Relaxed structures: Ga6Al2Se5S3

One point defect at a time was put into Ga6Al2Se5S3: Se vacancy (site 4 of 5); H interstitial. The perfect cell has 48 atoms. Its lattice was held, and the atoms relaxed.

Ga6Al2Se5S3 (P3m1), relaxed in r2SCAN+D3(BJ):
{"group": "P3m1", "cell": {"a": 3.686, "c": 31.876}, "sites": [["Al", "1a", 0, 0, 0.9685], ["Al", "1b", "1/3", "2/3", 0.2091], ["Ga", "1a", 0, 0, 0.0466], ["Ga", "1a", 0, 0, 0.4587], ["Ga", "1a", 0, 0, 0.5349], ["Ga", "1b", "1/3", "2/3", 0.2873], ["Ga", "1c", "2/3", "1/3", 0.7134], ["Ga", "1c", "2/3", "1/3", 0.7895], ["S", "1a", 0, 0, 0.1788], ["S", "1a", 0, 0, 0.3197], ["S", "1c", "2/3", "1/3", 0.0791], ["Se", "1a", 0, 0, 0.6763], ["Se", "1a", 0, 0, 0.8269], ["Se", "1b", "1/3", "2/3", 0.4217], ["Se", "1b", "1/3", "2/3", 0.5722], ["Se", "1c", "2/3", "1/3", 0.9322]]}

Ga6Al2Se5S3 (P3m1), relaxed in rVV10:
{"group": "P3m1", "cell": {"a": 3.763, "c": 31.805}, "sites": [["Al", "1a", 0, 0, 0.0317], ["Al", "1b", "1/3", "2/3", 0.7919], ["Ga", "1a", 0, 0, 0.4645], ["Ga", "1a", 0, 0, 0.5423], ["Ga", "1a", 0, 0, 0.9525], ["Ga", "1b", "1/3", "2/3", 0.7127], ["Ga", "1c", "2/3", "1/3", 0.2097], ["Ga", "1c", "2/3", "1/3", 0.2875], ["S", "1a", 0, 0, 0.6795], ["S", "1a", 0, 0, 0.8221], ["S", "1c", "2/3", "1/3", 0.9193], ["Se", "1a", 0, 0, 0.1713], ["Se", "1a", 0, 0, 0.3255], ["Se", "1b", "1/3", "2/3", 0.4261], ["Se", "1b", "1/3", "2/3", 0.5803], ["Se", "1c", "2/3", "1/3", 0.0684]]}

A neutral Se vacancy (site 4 of 5) in Ga6Al2Se5S3 (P3m1), 48-atom cell, relaxed in r2SCAN+D3(BJ):
{"group": "P31m", "cell": {"a": 6.384, "c": 31.876}, "sites": [["Al", "1a", 0, 0, 0.0336], ["Al", "2b", "1/3", "2/3", 0.0343], ["Al", "3c", 0, 0.6667, 0.7917], ["Ga", "1a", 0, 0, 0.4641], ["Ga", "1a", 0, 0, 0.5403], ["Ga", "1a", 0, 0, 0.9555], ["Ga", "2b", "1/3", "2/3", 0.4644], ["Ga", "2b", "1/3", "2/3", 0.5405], ["Ga", "2b", "1/3", "2/3", 0.956], ["Ga", "3c", 0, 0.2802, 0.2067], ["Ga", "3c", 0, 0.3161, 0.2836], ["Ga", "3c", 0, 0.6667, 0.7135], ["S", "1a", 0, 0, 0.681], ["S", "1a", 0, 0, 0.8221], ["S", "2b", "1/3", "2/3", 0.681], ["S", "2b", "1/3", "2/3", 0.8221], ["S", "3c", 0, 0.3339, 0.9234], ["Se", "1a", 0, 0, 0.3264], ["Se", "2b", "1/3", "2/3", 0.1739], ["Se", "2b", "1/3", "2/3", 0.3176], ["Se", "3c", 0, 0.3319, 0.0703], ["Se", "3c", 0, 0.6659, 0.4268], ["Se", "3c", 0, 0.6669, 0.5776]]}

A neutral Se vacancy (site 4 of 5) in Ga6Al2Se5S3 (P3m1), 48-atom cell, relaxed in rVV10:
{"group": "P31m", "cell": {"a": 6.518, "c": 31.805}, "sites": [["Al", "1a", 0, 0, 0.0336], ["Al", "2b", "1/3", "2/3", 0.0345], ["Al", "3c", 0, 0.3333, 0.7927], ["Ga", "1a", 0, 0, 0.4634], ["Ga", "1a", 0, 0, 0.5414], ["Ga", "1a", 0, 0, 0.9545], ["Ga", "2b", "1/3", "2/3", 0.4638], ["Ga", "2b", "1/3", "2/3", 0.5416], ["Ga", "2b", "1/3", "2/3", 0.955], ["Ga", "3c", 0, 0.3333, 0.7134], ["Ga", "3c", 0, 0.6825, 0.2845], ["Ga", "3c", 0, 0.7186, 0.2056], ["S", "1a", 0, 0, 0.6802], ["S", "1a", 0, 0, 0.823], ["S", "2b", "1/3", "2/3", 0.6802], ["S", "2b", "1/3", "2/3", 0.823], ["S", "3c", 0, 0.6659, 0.9217], ["Se", "1a", 0, 0, 0.3281], ["Se", "2b", "1/3", "2/3", 0.1715], ["Se", "2b", "1/3", "2/3", 0.3198], ["Se", "3c", 0, 0.333, 0.5796], ["Se", "3c", 0, 0.3343, 0.4252], ["Se", "3c", 0, 0.6684, 0.0709]]}

A neutral H interstitial in Ga6Al2Se5S3 (P3m1), 48-atom cell, relaxed in r2SCAN+D3(BJ):
49
Lattice="0 6.3837 0 -5.5284 3.1918 0 0 0 31.876" pbc="T T T"
Ga 0 0.007 1.476
Ga -1.843 3.199 1.474
Ga -3.685 6.391 1.474
S -1.843 1.072 2.513
S -3.685 4.264 2.513
S 0 4.262 2.514
S 0 0.038 5.728
S -1.843 3.23 5.728
S -3.686 6.422 5.728
Al -3.686 2.166 6.692
Al 0 2.166 6.692
Al -1.843 5.358 6.692
Ga -3.686 2.169 9.185
Ga 0 2.169 9.185
Ga -1.843 5.361 9.185
S 0 0.041 10.222
S -1.843 3.233 10.222
S -3.686 6.425 10.222
Se -3.686 2.205 13.504
Se 0 2.205 13.501
Se -1.843 5.397 13.504
Ga 0 0.079 14.683
Ga -1.842 3.269 14.683
Ga -3.687 6.461 14.683
Ga 0 0.081 17.113
Ga -1.842 3.272 17.113
Ga -3.687 6.463 17.113
Se -3.685 2.208 18.3
Se 0 2.208 18.304
Se -1.843 5.4 18.3
Se 0 0.148 21.574
Se -1.877 3.309 21.579
Se -3.652 6.501 21.579
Ga 0 4.364 22.669
Ga -1.804 1.217 22.791
Ga -3.725 4.409 22.791
H 0 2.351 24.149
Ga 0 3.921 25.078
Ga -1.796 1.092 25.218
Ga -3.733 4.284 25.218
Se 0 6.268 26.249
Se -1.875 3.191 26.411
Se -3.653 6.382 26.411
Se -1.84 1.069 29.705
Se -3.688 4.261 29.705
Se 0 4.263 29.704
Al 0 0.005 30.86
Al -1.843 3.198 30.856
Al -3.686 6.39 30.856

A neutral H interstitial in Ga6Al2Se5S3 (P3m1), 48-atom cell, relaxed in rVV10:
49
Lattice="0 6.5178 0 -5.6446 3.2589 0 0 0 31.8047" pbc="T T T"
Ga 0 0.012 1.511
Ga -1.881 3.272 1.507
Ga -3.763 6.531 1.507
S -1.882 1.1 2.567
S -3.762 4.359 2.567
S 0 4.357 2.568
S 0 0.039 5.684
S -1.882 3.298 5.684
S -3.763 6.556 5.684
Al -3.763 2.212 6.642
Al 0 2.212 6.642
Al -1.882 5.47 6.642
Ga -3.763 2.214 9.164
Ga 0 2.214 9.164
Ga -1.881 5.473 9.164
S 0 0.041 10.221
S -1.882 3.3 10.221
S -3.763 6.559 10.221
Se -3.763 2.249 13.4
Se 0 2.249 13.398
Se -1.881 5.508 13.4
Ga 0 0.078 14.608
Ga -1.881 3.335 14.608
Ga -3.764 6.594 14.608
Ga 0 0.082 17.085
Ga -1.88 3.34 17.084
Ga -3.764 6.598 17.084
Se -3.762 2.254 18.301
Se 0 2.254 18.305
Se -1.883 5.513 18.301
Se 0 0.192 21.456
Se -1.917 3.395 21.479
Se -3.728 6.654 21.479
Ga 0 4.509 22.574
Ga -1.845 1.259 22.73
Ga -3.8 4.518 22.73
H 0 2.398 24.115
Ga 0 3.934 25.011
Ga -1.845 1.089 25.209
Ga -3.8 4.348 25.209
Se 0 6.378 26.246
Se -1.905 3.242 26.424
Se -3.74 6.501 26.424
Se -1.878 1.093 29.627
Se -3.767 4.352 29.627
Se 0 4.356 29.625
Al 0 0.007 30.794
Al -1.881 3.268 30.789
Al -3.764 6.527 30.789
